Relaxed structures: Mg3CdZn2O6

One point defect at a time was put into Mg3CdZn2O6: O vacancy (site 6 of 6); Mg vacancy (site 3 of 3); Mg-on-Zn antisite (site 1 of 2). The perfect cell has 36 atoms. Its lattice was held, and the atoms relaxed.

Mg3CdZn2O6 (P3m1), relaxed in PBE (VASP):
{"group": "P3m1", "cell": {"a": 3.343, "c": 16.119}, "sites": [["Cd", "1b", "1/3", "2/3", 0.3362], ["Mg", "1b", "1/3", "2/3", 0.6721], ["Mg", "1b", "1/3", "2/3", 0.9924], ["Mg", "1c", "2/3", "1/3", 0.1521], ["O", "1b", "1/3", "2/3", 0.1156], ["O", "1b", "1/3", "2/3", 0.4763], ["O", "1b", "1/3", "2/3", 0.7959], ["O", "1c", "2/3", "1/3", 0.2751], ["O", "1c", "2/3", "1/3", 0.638], ["O", "1c", "2/3", "1/3", 0.9586], ["Zn", "1c", "2/3", "1/3", 0.5137], ["Zn", "1c", "2/3", "1/3", 0.8346]]}

A neutral O vacancy (site 6 of 6) in Mg3CdZn2O6 (P3m1), 36-atom cell, relaxed in PBE (VASP):
{"group": "P31m", "cell": {"a": 5.79, "c": 16.119}, "sites": [["Cd", "1a", 0, 0, 0.3358], ["Cd", "2b", "1/3", "2/3", 0.3362], ["Mg", "1a", 0, 0, 0.6704], ["Mg", "1a", 0, 0, 0.9934], ["Mg", "2b", "1/3", "2/3", 0.6758], ["Mg", "2b", "1/3", "2/3", 0.9892], ["Mg", "3c", 0, 0.3345, 0.1511], ["O", "1a", 0, 0, 0.1162], ["O", "1a", 0, 0, 0.4775], ["O", "2b", "1/3", "2/3", 0.1136], ["O", "2b", "1/3", "2/3", 0.477], ["O", "2b", "1/3", "2/3", 0.7992], ["O", "3c", 0, 0.3301, 0.9572], ["O", "3c", 0, 0.3329, 0.6398], ["O", "3c", 0, 0.3338, 0.2747], ["Zn", "3c", 0, 0.3057, 0.8332], ["Zn", "3c", 0, 0.3342, 0.5144]]}

A neutral Mg vacancy (site 3 of 3) in Mg3CdZn2O6 (P3m1), 36-atom cell, spin-polarized, relaxed in PBE (VASP):
{"group": "P31m", "cell": {"a": 5.79, "c": 16.119}, "sites": [["Cd", "1a", 0, 0, 0.3371], ["Cd", "2b", "1/3", "2/3", 0.3337], ["Mg", "1a", 0, 0, 0.9888], ["Mg", "2b", "1/3", "2/3", 0.6763], ["Mg", "2b", "1/3", "2/3", 0.9932], ["Mg", "3c", 0, 0.3315, 0.1497], ["O", "1a", 0, 0, 0.1133], ["O", "1a", 0, 0, 0.4745], ["O", "1a", 0, 0, 0.8165], ["O", "2b", "1/3", "2/3", 0.1163], ["O", "2b", "1/3", "2/3", 0.4704], ["O", "2b", "1/3", "2/3", 0.8], ["O", "3c", 0, 0.33, 0.2731], ["O", "3c", 0, 0.3374, 0.9613], ["O", "3c", 0, 0.3837, 0.6316], ["Zn", "3c", 0, 0.3323, 0.5146], ["Zn", "3c", 0, 0.3336, 0.8361]]}

A neutral Mg-on-Zn antisite (site 1 of 2) in Mg3CdZn2O6 (P3m1), 36-atom cell, relaxed in PBE (VASP):
{"group": "P31m", "cell": {"a": 5.79, "c": 16.119}, "sites": [["Cd", "3c", 0, 0.6657, 0.3365], ["Mg", "1a", 0, 0, 0.1525], ["Mg", "1a", 0, 0, 0.5127], ["Mg", "2b", "1/3", "2/3", 0.1521], ["Mg", "3c", 0, 0.6667, 0.9925], ["Mg", "3c", 0, 0.6679, 0.6721], ["O", "1a", 0, 0, 0.2758], ["O", "1a", 0, 0, 0.6357], ["O", "1a", 0, 0, 0.9587], ["O", "2b", "1/3", "2/3", 0.2752], ["O", "2b", "1/3", "2/3", 0.6379], ["O", "2b", "1/3", "2/3", 0.9587], ["O", "3c", 0, 0.6668, 0.1158], ["O", "3c", 0, 0.6668, 0.7959], ["O", "3c", 0, 0.6689, 0.4766], ["Zn", "1a", 0, 0, 0.8347], ["Zn", "2b", "1/3", "2/3", 0.5134], ["Zn", "2b", "1/3", "2/3", 0.8346]]}
